Relaxed structures: KAu3Sn3

Films of KAu3Sn3 with (100) faces were cut to different thicknesses. Each has the bulk's composition, and bare surfaces. The in-plane lattice was held at the bulk's, and all atoms relaxed.

The (100) surface of KAu3Sn3 (Pmmn), 4.7 Å film, relaxed in r2SCAN:
14
Lattice="7.7784 0 0 0 9.3911 0 0 0 15.3293" pbc="T T F"
K 3.889 2.574 5.717
Sn 1.809 5.79 6.147
Sn 5.969 5.79 6.147
Au 1.396 8.287 6.961
Au 6.382 8.287 6.961
Sn 0 1.4 7.204
Au 0 4.131 7.362
Au 3.889 5.26 7.967
Sn 3.889 7.991 8.126
Au 2.493 1.104 8.368
Au 5.285 1.104 8.368
Sn 2.08 3.601 9.183
Sn 5.699 3.601 9.183
K 0 6.817 9.612

The (100) surface of KAu3Sn3 (Pmmn), 4.7 Å film, relaxed in PBEsol:
14
Lattice="7.6784 0 0 0 9.2976 0 0 0 15.3293" pbc="T T F"
K 3.839 2.468 5.793
Sn 1.792 5.736 6.12
Sn 5.886 5.736 6.12
Au 1.379 8.245 6.879
Au 6.299 8.245 6.879
Sn 0 1.394 7.288
Au 0 4.105 7.366
Au 3.839 5.192 7.963
Sn 3.839 7.904 8.041
Au 2.46 1.053 8.45
Au 5.218 1.053 8.45
Sn 2.047 3.561 9.209
Sn 5.631 3.561 9.209
K 0 6.829 9.536

The (100) surface of KAu3Sn3 (Pmmn), 7.0 Å film, relaxed in r2SCAN:
21
Lattice="7.7784 0 0 0 9.3911 0 0 0 17.6586" pbc="T T F"
K 3.889 2.079 6.094
Sn 2.396 5.79 6.295
Sn 5.383 5.79 6.295
Au 1.96 8.431 6.744
Au 5.818 8.431 6.744
Sn 0 1.154 6.762
Au 0 4.271 6.821
Au 1.841 0.974 8.829
Au 5.937 0.974 8.829
Sn 1.788 3.698 8.829
Sn 5.991 3.698 8.829
Au 3.889 5.503 8.829
K 0 7.029 8.829
Sn 3.889 8.251 8.829
Au 0 4.271 10.838
Sn 0 1.154 10.897
Au 1.96 8.431 10.914
Au 5.818 8.431 10.914
Sn 2.396 5.79 11.364
Sn 5.383 5.79 11.364
K 3.889 2.079 11.564

The (100) surface of KAu3Sn3 (Pmmn), 7.0 Å film, relaxed in PBEsol:
21
Lattice="7.6784 0 0 0 9.2976 0 0 0 17.6586" pbc="T T F"
K 3.839 2.067 6.118
Sn 2.352 5.731 6.313
Sn 5.326 5.731 6.313
Sn 0 1.176 6.726
Au 1.936 8.368 6.739
Au 5.742 8.368 6.739
Au 0 4.18 6.756
Au 1.795 0.945 8.829
Au 5.883 0.945 8.829
Sn 1.736 3.649 8.829
Sn 5.943 3.649 8.829
Au 3.839 5.434 8.829
K 0 6.963 8.829
Sn 3.839 8.173 8.829
Sn 0 1.176 10.932
Au 0 4.18 10.903
Au 1.936 8.368 10.92
Au 5.742 8.368 10.92
Sn 2.352 5.731 11.346
Sn 5.326 5.731 11.346
K 3.839 2.067 11.541

The (100) surface of KAu3Sn3 (Pmmn), 9.3 Å film, relaxed in r2SCAN:
28
Lattice="7.7784 0 0 0 9.3911 0 0 0 19.9879" pbc="T T F"
K 3.889 1.966 6.169
Sn 2.378 5.704 6.287
Sn 5.4 5.704 6.287
Sn 0 1.149 6.592
Au 0 4.183 6.66
Au 1.918 8.341 6.75
Au 5.861 8.341 6.75
Sn 1.622 3.572 8.788
Sn 6.156 3.572 8.788
Au 3.889 5.346 8.838
Sn 3.889 8.225 8.819
Au 1.656 0.813 8.857
Au 6.122 0.813 8.857
K 0 7.046 8.89
K 3.889 2.345 11.098
Au 2.233 8.578 11.13
Au 5.546 8.578 11.13
Sn 0 1.166 11.168
Au 0 4.045 11.15
Sn 2.267 5.82 11.2
Sn 5.511 5.82 11.2
Au 1.971 1.05 13.237
Au 5.807 1.05 13.237
Au 3.889 5.208 13.328
Sn 3.889 8.242 13.395
Sn 1.511 3.687 13.701
Sn 6.267 3.687 13.701
K 0 7.425 13.819

The (100) surface of KAu3Sn3 (Pmmn), 9.3 Å film, relaxed in PBEsol:
28
Lattice="7.6784 0 0 0 9.2976 0 0 0 19.9879" pbc="T T F"
K 3.839 1.96 6.208
Sn 2.329 5.661 6.308
Sn 5.349 5.661 6.308
Sn 0 1.182 6.601
Au 0 4.107 6.622
Au 1.843 8.289 6.738
Au 5.836 8.289 6.738
Sn 1.595 3.534 8.796
Sn 6.084 3.534 8.796
Au 3.839 5.283 8.823
Sn 3.839 8.153 8.771
Au 1.616 0.798 8.88
Au 6.062 0.798 8.88
K 0 6.968 8.902
K 3.839 2.329 11.085
Au 2.223 8.499 11.108
Au 5.455 8.499 11.108
Sn 0 1.144 11.217
Au 0 4.015 11.165
Sn 2.244 5.764 11.192
Sn 5.434 5.764 11.192
Au 1.997 1.009 13.25
Au 5.682 1.009 13.25
Au 3.839 5.191 13.366
Sn 3.839 8.116 13.386
Sn 1.51 3.637 13.68
Sn 6.168 3.637 13.68
K 0 7.338 13.78

The (100) surface of KAu3Sn3 (Pmmn), 11.6 Å film, relaxed in r2SCAN:
35
Lattice="7.7784 0 0 0 9.3911 0 0 0 22.3172" pbc="T T F"
K 3.889 2.03 6.175
Sn 2.358 5.772 6.301
Sn 5.42 5.772 6.301
Sn 0 1.235 6.541
Au 0 4.225 6.712
Au 1.858 8.398 6.751
Au 5.921 8.398 6.751
Au 1.643 0.875 8.814
Au 6.136 0.875 8.814
Sn 1.64 3.622 8.825
Sn 6.139 3.622 8.825
Au 3.889 5.395 8.771
Sn 3.889 8.313 8.777
K 0 7.093 8.955
Sn 0 1.079 11.159
K 3.889 2.245 11.159
Au 0 4.065 11.159
Sn 2.367 5.877 11.159
Sn 5.411 5.877 11.159
Au 2.275 8.682 11.159
Au 5.503 8.682 11.159
K 0 7.093 13.362
Au 1.643 0.875 13.503
Au 6.136 0.875 13.503
Sn 1.64 3.622 13.492
Sn 6.139 3.622 13.492
Au 3.889 5.395 13.546
Sn 3.889 8.313 13.54
Au 0 4.225 15.605
Au 1.858 8.398 15.566
Au 5.921 8.398 15.566
Sn 0 1.235 15.776
Sn 2.358 5.772 16.016
Sn 5.42 5.772 16.016
K 3.889 2.03 16.143

The (100) surface of KAu3Sn3 (Pmmn), 11.6 Å film, relaxed in PBEsol:
35
Lattice="7.6784 0 0 0 9.2976 0 0 0 22.3172" pbc="T T F"
K 3.839 2.003 6.214
Sn 2.309 5.721 6.322
Sn 5.37 5.721 6.322
Sn 0 1.272 6.572
Au 0 4.151 6.683
Au 1.758 8.326 6.744
Au 5.92 8.326 6.744
Sn 3.839 8.22 8.731
Au 1.627 0.844 8.841
Au 6.051 0.844 8.841
Sn 1.617 3.575 8.834
Sn 6.062 3.575 8.834
Au 3.839 5.33 8.772
K 0 7.012 8.986
Sn 0 1.081 11.159
K 3.839 2.253 11.159
Au 0 4.045 11.159
Sn 2.332 5.826 11.159
Sn 5.346 5.826 11.159
Au 2.292 8.606 11.159
Au 5.386 8.606 11.159
K 0 7.012 13.331
Au 1.627 0.844 13.477
Au 6.051 0.844 13.477
Sn 1.617 3.575 13.483
Sn 6.062 3.575 13.483
Au 3.839 5.33 13.545
Sn 3.839 8.22 13.586
Au 0 4.151 15.634
Au 1.758 8.326 15.573
Au 5.92 8.326 15.573
Sn 0 1.272 15.745
Sn 2.309 5.721 15.995
Sn 5.37 5.721 15.995
K 3.839 2.003 16.104
